Relaxed structures: FeI2

In FeI2, one Fe atom in 8 was replaced by Cu or Ga. All runs used one cell of 24 atoms, in which the atoms and the lattice relaxed.

Cu substituting for Fe in FeI2 (P-3m1), 1 in 8, spin-polarized, relaxed in rev-vdW-DF2 (VASP):
{"group": "P-3m1", "cell": {"a": 7.936, "c": 13.187}, "sites": [["Cu", "1a", 0, 0, 0], ["Fe", "1b", 0, 0, 0.5], ["Fe", "3e", 0, 0.5, 0], ["Fe", "3f", 0, 0.5, 0.5], ["I", "2d", "1/3", "2/3", 0.1246], ["I", "2d", "1/3", "2/3", 0.6224], ["I", "6i", 0.1665, 0.333, 0.3774], ["I", "6i", 0.168, 0.336, 0.8796]]}

Ga substituting for Fe in FeI2 (P-3m1), 1 in 8, spin-polarized, relaxed in rev-vdW-DF2 (VASP):
{"group": "P-3m1", "cell": {"a": 7.981, "c": 13.253}, "sites": [["Fe", "1b", 0, 0, 0.5], ["Fe", "3e", 0, 0.5, 0], ["Fe", "3f", 0, 0.5, 0.5], ["Ga", "1a", 0, 0, 0], ["I", "2d", "1/3", "2/3", 0.1219], ["I", "2d", "1/3", "2/3", 0.6214], ["I", "6i", 0.1667, 0.3334, 0.3787], ["I", "6i", 0.1707, 0.3414, 0.8775]]}
